Crystal record: Al4PAs2Sb (P-4m2)

Al4PAs2Sb was modelled from Ga4PAs2Sb (P-4m2; itself made from GaAs by substitution) by replacing Ga by Al.

Method
Structure relaxed by r2SCAN in the program VASP. Also run on that structure: the hybrid HSE06 (VASP).

Computing times, on virtual CPUs of a shared Intel Xeon server
Method | k-points | One run
r2SCAN (VASP) | 6×6×2 | 84 s on 1 CPU
r2SCAN-L (VASP) | 6×6×2 | 86 s on 1 CPU
r2SCAN+D3(BJ) (VASP) | 6×6×2 | 97 s on 1 CPU
r2SCAN0 (VASP) | 4×4×1 | 2.6 min on 1 CPU
HSE06 (VASP) | 4×4×1 | 2.4 min on 1 CPU
One run is the wall time to compute the 8-atom cell from scratch, at fixed geometry with those k-points, plus any analysis of its bands, orbitals and charges, which differs between methods.

Spin-orbit coupling is left out of the properties listed below, though the crystal holds Sb. The formation energy's elemental references include orthorhombic P. The thermal expansion is from quasi-harmonic theory to first order, for the perfect crystal. Against 74 measured crystals, r2SCAN's mean coefficient was typically 10% off, and one time in ten 30% or more. PBEsol's was no worse, at 9% and 21%. The phonons were computed in supercells, with k-meshes of their own. The learned potential's expansion is only a rough guide: typically 10% off PBEsol's, and at times a third or more.

Structure
data_Al4PAs2Sb
_symmetry_space_group_name_H-M 'P-4m2'
_symmetry_Int_Tables_number 115
_cell_length_a 4.07
_cell_length_b 4.07
_cell_length_c 11.478
_cell_angle_alpha 90
_cell_angle_beta 90
_cell_angle_gamma 90
loop_
_atom_site_label
_atom_site_fract_x
_atom_site_fract_y
_atom_site_fract_z
P1 0.5 0.5 0
Al1 0 0.5 0.3571
Al2 0.5 0 0.1132
As1 0 0 0.235
Sb1 0.5 0.5 0.5

Properties
Band gap (eV): r2SCAN gives 1.35, HSE06 gives 1.67
Formation energy (eV/atom): r2SCAN gives −0.527
Volume per atom (Å³): r2SCAN gives 23.76
Mean linear thermal expansion coefficient at 300 K (10⁻⁶/K): r2SCAN gives 4.30

In r2SCAN the gap is direct; the valence edge is mainly Sb p and As p; the conduction edge is mainly Al p and As s. r2SCAN0 typically makes a semiconductor's gap 0.7 eV too wide. The hybrid r2SCAN0 in the program VASP disagrees on the band gap, giving 2.48 eV. PBEsol in the program VASP disagrees on the formation energy, giving −0.353 eV/atom.

Stability
At 0 K, r2SCAN finds no imaginary vibration at the zone centre.